Relaxed structures from a DFT study of 2H-WS2 (P63/mmc) with As on 1% of the S sites (3.7×10²⁰ cm⁻³); bulk layered crystal, periodic array of neutral dopants, at the undoped r2SCAN+rVV10 lattice

They can include metastable forms, forms that only their symmetry keeps from distorting, and reference structures, such as a clean host or a free molecule. Many lattices were held, and may come from another functional.

A doped cell (1 As, 99 S and 50 W atoms), relaxed in r2SCAN+rVV10 on the undoped crystal's lattice:
150
Lattice="0 0 12.4942 7.9262 13.7286 0 -7.9262 13.7286 0" pbc="T T T"
S 0 3.661 1.558
S -1.585 6.406 1.558
S 1.585 6.406 1.558
S -3.17 9.152 1.557
S 0 9.152 1.558
S 3.17 9.152 1.557
S -4.755 11.898 1.556
S -1.585 11.898 1.558
S 1.585 11.898 1.558
S 4.755 11.898 1.556
S -6.341 14.645 1.557
S -3.17 14.644 1.558
S 0 14.644 1.559
S 3.17 14.644 1.558
S 6.341 14.645 1.557
S -4.756 17.39 1.558
S -1.585 17.389 1.558
S 1.585 17.389 1.558
S 4.756 17.39 1.558
S -3.171 20.135 1.557
S 0 20.135 1.556
S 3.171 20.135 1.557
S -1.585 22.881 1.554
S 1.585 22.881 1.554
S 0 25.626 1.554
W 0 1.831 3.123
W -1.585 4.576 3.124
W 1.585 4.576 3.124
W -3.17 7.322 3.123
W 0 7.322 3.124
W 3.17 7.322 3.123
W -4.756 10.067 3.12
W -1.585 10.067 3.123
W 1.585 10.067 3.123
W 4.756 10.067 3.12
W -6.341 12.813 3.12
W -3.171 12.813 3.123
W 0 12.813 3.124
W 3.171 12.813 3.123
W 6.341 12.813 3.12
W -4.756 15.559 3.123
W -1.585 15.559 3.124
W 1.585 15.559 3.124
W 4.756 15.559 3.123
W -3.171 18.305 3.123
W 0 18.305 3.123
W 3.171 18.305 3.123
W -1.585 21.051 3.12
W 1.585 21.051 3.12
W 0 23.796 3.121
S 0 3.661 4.689
S -1.586 6.407 4.689
S 1.586 6.407 4.689
S -3.172 9.153 4.688
S 0 9.152 4.689
S 3.172 9.153 4.688
S -4.757 11.898 4.687
S -1.586 11.898 4.689
S 1.586 11.898 4.689
S 4.757 11.898 4.687
S -6.341 14.643 4.688
S -3.171 14.644 4.689
S 0 14.644 4.689
S 3.171 14.644 4.689
S 6.341 14.643 4.688
S -4.756 17.39 4.689
S -1.585 17.39 4.689
S 1.585 17.39 4.689
S 4.756 17.39 4.689
S -3.17 20.136 4.688
S 0 20.136 4.687
S 3.17 20.136 4.688
S -1.586 22.881 4.685
S 1.586 22.881 4.685
S 0 25.627 4.685
As 0 23.796 7.611
S 0 1.829 7.811
S -1.585 4.576 7.808
S 1.585 4.576 7.808
S -3.172 7.323 7.811
S 0 7.322 7.808
S 3.172 7.323 7.811
S -4.753 10.067 7.809
S -1.585 10.069 7.807
S 1.585 10.069 7.807
S 4.753 10.067 7.809
S -6.34 12.816 7.809
S -3.166 12.816 7.805
S 0 12.814 7.805
S 3.166 12.816 7.805
S 6.34 12.816 7.809
S -4.755 15.559 7.807
S -1.584 15.559 7.805
S 1.584 15.559 7.805
S 4.755 15.559 7.807
S -3.17 18.304 7.807
S 0 18.3 7.805
S 3.17 18.304 7.807
S -1.587 21.048 7.809
S 1.587 21.048 7.809
W 0 3.661 9.373
W -1.586 6.407 9.373
W 1.586 6.407 9.373
W -3.167 9.154 9.375
W 0 9.154 9.372
W 3.167 9.154 9.375
W -4.749 11.902 9.37
W -1.583 11.9 9.371
W 1.583 11.9 9.371
W 4.749 11.902 9.37
W -6.337 14.646 9.375
W -3.168 14.645 9.371
W 0 14.644 9.37
W 3.168 14.645 9.371
W 6.337 14.646 9.375
W -4.754 17.389 9.372
W -1.584 17.387 9.371
W 1.584 17.387 9.371
W 4.754 17.389 9.372
W -3.171 20.131 9.375
W 0 20.127 9.37
W 3.171 20.131 9.375
W -1.591 22.878 9.368
W 1.591 22.878 9.368
W 0 25.634 9.368
S 0 1.831 10.938
S -1.586 4.576 10.937
S 1.586 4.576 10.937
S -3.17 7.322 10.938
S 0 7.323 10.937
S 3.17 7.322 10.938
S -4.75 10.076 10.935
S -1.583 10.071 10.937
S 1.583 10.071 10.937
S 4.75 10.076 10.935
S -6.331 12.814 10.935
S -3.167 12.815 10.936
S 0 12.815 10.936
S 3.167 12.815 10.936
S 6.331 12.814 10.935
S -4.752 15.56 10.937
S -1.584 15.558 10.936
S 1.584 15.558 10.936
S 4.752 15.56 10.937
S -3.169 18.301 10.937
S 0 18.301 10.936
S 3.169 18.301 10.937
S -1.581 21.041 10.935
S 1.581 21.041 10.935
S 0 23.796 10.913
